Relaxed structures: SnSi6C

One point defect at a time was put into SnSi6C: Si vacancy (site 2 of 6); C-on-Si antisite (site 2 of 6). The perfect cell has 32 atoms. Its lattice was held, and the atoms relaxed.

A neutral Si vacancy (site 2 of 6) in SnSi6C (P3m1), 32-atom cell, relaxed in r2SCAN (VASP):
{"group": "P3m1", "cell": {"a": 7.498, "c": 12.619}, "sites": [["C", "1c", "2/3", "1/3", 0.0166], ["C", "3d", 0.1629, 0.3258, 0.0162], ["Si", "1a", 0, 0, 0.291], ["Si", "1a", 0, 0, 0.4754], ["Si", "1a", 0, 0, 0.7875], ["Si", "1a", 0, 0, 0.9756], ["Si", "1c", "2/3", "1/3", 0.5624], ["Si", "3d", 0.1673, 0.3347, 0.7236], ["Si", "3d", 0.1683, 0.3367, 0.5365], ["Si", "3d", 0.5002, 0.0005, 0.2911], ["Si", "3d", 0.5022, 0.0045, 0.9717], ["Si", "3d", 0.5067, 0.0134, 0.4766], ["Si", "3d", 0.51, 0.0199, 0.7846], ["Sn", "1c", "2/3", "1/3", 0.1915], ["Sn", "3d", 0.1665, 0.333, 0.1914]]}

A neutral Si vacancy (site 2 of 6) in SnSi6C (P3m1), 32-atom cell, relaxed in PBEsol (VASP):
{"group": "P3m1", "cell": {"a": 7.451, "c": 12.642}, "sites": [["C", "1c", "2/3", "1/3", 0.0154], ["C", "3d", 0.1634, 0.3268, 0.013], ["Si", "1a", 0, 0, 0.2926], ["Si", "1a", 0, 0, 0.4777], ["Si", "1a", 0, 0, 0.785], ["Si", "1a", 0, 0, 0.9731], ["Si", "1c", "2/3", "1/3", 0.5784], ["Si", "3d", 0.1692, 0.3385, 0.5389], ["Si", "3d", 0.1705, 0.341, 0.7263], ["Si", "3d", 0.5005, 0.0011, 0.2937], ["Si", "3d", 0.5037, 0.0074, 0.9685], ["Si", "3d", 0.5102, 0.0205, 0.4796], ["Si", "3d", 0.525, 0.05, 0.7803], ["Sn", "1c", "2/3", "1/3", 0.1888], ["Sn", "3d", 0.167, 0.334, 0.1877]]}

A neutral C-on-Si antisite (site 2 of 6) in SnSi6C (P3m1), 32-atom cell, relaxed in r2SCAN (VASP):
{"group": "P3m1", "cell": {"a": 7.498, "c": 12.619}, "sites": [["C", "1c", "2/3", "1/3", 0.0169], ["C", "1c", "2/3", "1/3", 0.7247], ["C", "3d", 0.1628, 0.3256, 0.015], ["Si", "1a", 0, 0, 0.2863], ["Si", "1a", 0, 0, 0.4711], ["Si", "1a", 0, 0, 0.7892], ["Si", "1a", 0, 0, 0.9763], ["Si", "1c", "2/3", "1/3", 0.5641], ["Si", "3d", 0.1662, 0.3324, 0.5381], ["Si", "3d", 0.1666, 0.3332, 0.7253], ["Si", "3d", 0.5016, 0.0032, 0.2912], ["Si", "3d", 0.5039, 0.0078, 0.4791], ["Si", "3d", 0.5071, 0.0142, 0.9714], ["Si", "3d", 0.5191, 0.0382, 0.7805], ["Sn", "1c", "2/3", "1/3", 0.1927], ["Sn", "3d", 0.1679, 0.3358, 0.1924]]}

A neutral C-on-Si antisite (site 2 of 6) in SnSi6C (P3m1), 32-atom cell, relaxed in PBEsol (VASP):
{"group": "P3m1", "cell": {"a": 7.451, "c": 12.642}, "sites": [["C", "1c", "2/3", "1/3", 0.0151], ["C", "1c", "2/3", "1/3", 0.7262], ["C", "3d", 0.1643, 0.3286, 0.0132], ["Si", "1a", 0, 0, 0.2859], ["Si", "1a", 0, 0, 0.4707], ["Si", "1a", 0, 0, 0.7898], ["Si", "1a", 0, 0, 0.9766], ["Si", "1c", "2/3", "1/3", 0.5675], ["Si", "3d", 0.1662, 0.3323, 0.5391], ["Si", "3d", 0.1673, 0.3345, 0.7259], ["Si", "3d", 0.5023, 0.0045, 0.2924], ["Si", "3d", 0.5049, 0.0097, 0.4799], ["Si", "3d", 0.5056, 0.0113, 0.9715], ["Si", "3d", 0.5197, 0.0395, 0.7812], ["Sn", "1c", "2/3", "1/3", 0.1893], ["Sn", "3d", 0.1687, 0.3373, 0.1897]]}
